Relaxed structures: LiTiPt2

In LiTiPt2, every Li atom was replaced by Zn, La or Hg. Each began in the structure of LiTiPt2, and the atoms and the lattice relaxed within its symmetry.

LiTiPt2 (Fm-3m), unstable to distortion according to a learned potential, relaxed in PBE (VASP):
{"group": "Fm-3m", "cell": {"a": 6.158}, "sites": [["Li", "4b", 0, 0, 0.5], ["Pt", "8c", 0.25, 0.25, 0.25], ["Ti", "4a", 0, 0, 0]]}

LiTiPt2 (Fm-3m), unstable to distortion according to a learned potential, relaxed in r2SCAN (our DFT code):
{"group": "Fm-3m", "cell": {"a": 6.117}, "sites": [["Li", "4b", 0, 0, 0.5], ["Pt", "8c", 0.25, 0.25, 0.25], ["Ti", "4a", 0, 0, 0]]}

ZnTiPt2 (Fm-3m), unstable to distortion according to a learned potential, relaxed in PBE (VASP):
{"group": "Fm-3m", "cell": {"a": 6.259}, "sites": [["Pt", "8c", 0.25, 0.25, 0.25], ["Ti", "4a", 0, 0, 0], ["Zn", "4b", 0, 0, 0.5]]}

ZnTiPt2 (Fm-3m), unstable to distortion according to a learned potential, relaxed in PBEsol (our DFT code):
{"group": "Fm-3m", "cell": {"a": 6.175}, "sites": [["Pt", "8c", 0.25, 0.25, 0.25], ["Ti", "4a", 0, 0, 0], ["Zn", "4b", 0, 0, 0.5]]}

LaTiPt2 (Fm-3m), spin-polarized, not the ground state, unstable to distortion according to a learned potential, relaxed in PBEsol (our DFT code):
{"group": "Fm-3m", "cell": {"a": 6.798}, "sites": [["La", "4b", 0, 0, 0.5], ["Pt", "8c", 0.25, 0.25, 0.25], ["Ti", "4a", 0, 0, 0]]}

LaTiPt2 (Fm-3m), spin-polarized, not the ground state, unstable to distortion according to a learned potential, relaxed in r2SCAN (our DFT code):
{"group": "Fm-3m", "cell": {"a": 6.899}, "sites": [["La", "4b", 0, 0, 0.5], ["Pt", "8c", 0.25, 0.25, 0.25], ["Ti", "4a", 0, 0, 0]]}

HgTiPt2 (Fm-3m), unstable to distortion according to a learned potential, relaxed in PBEsol (our DFT code):
{"group": "Fm-3m", "cell": {"a": 6.384}, "sites": [["Hg", "4b", 0, 0, 0.5], ["Pt", "8c", 0.25, 0.25, 0.25], ["Ti", "4a", 0, 0, 0]]}

HgTiPt2 (Fm-3m), unstable to distortion according to a learned potential, relaxed in r2SCAN (our DFT code):
{"group": "Fm-3m", "cell": {"a": 6.426}, "sites": [["Hg", "4b", 0, 0, 0.5], ["Pt", "8c", 0.25, 0.25, 0.25], ["Ti", "4a", 0, 0, 0]]}

ZnTiPt2 (Fm-3m), held on the lattice of LiTiPt2, relaxed in PBE (VASP):
{"group": "Fm-3m", "cell": {"a": 6.158}, "sites": [["Pt", "8c", 0.25, 0.25, 0.25], ["Ti", "4a", 0, 0, 0], ["Zn", "4b", 0, 0, 0.5]]}

ZnTiPt2 (Fm-3m), held on the lattice of LiTiPt2, relaxed in PBEsol (our DFT code):
{"group": "Fm-3m", "cell": {"a": 6.081}, "sites": [["Pt", "8c", 0.25, 0.25, 0.25], ["Ti", "4a", 0, 0, 0], ["Zn", "4b", 0, 0, 0.5]]}

ZnTiPt2 (Fm-3m), held on the lattice of LiTiPt2, relaxed in r2SCAN (our DFT code):
{"group": "Fm-3m", "cell": {"a": 6.117}, "sites": [["Pt", "8c", 0.25, 0.25, 0.25], ["Ti", "4a", 0, 0, 0], ["Zn", "4b", 0, 0, 0.5]]}
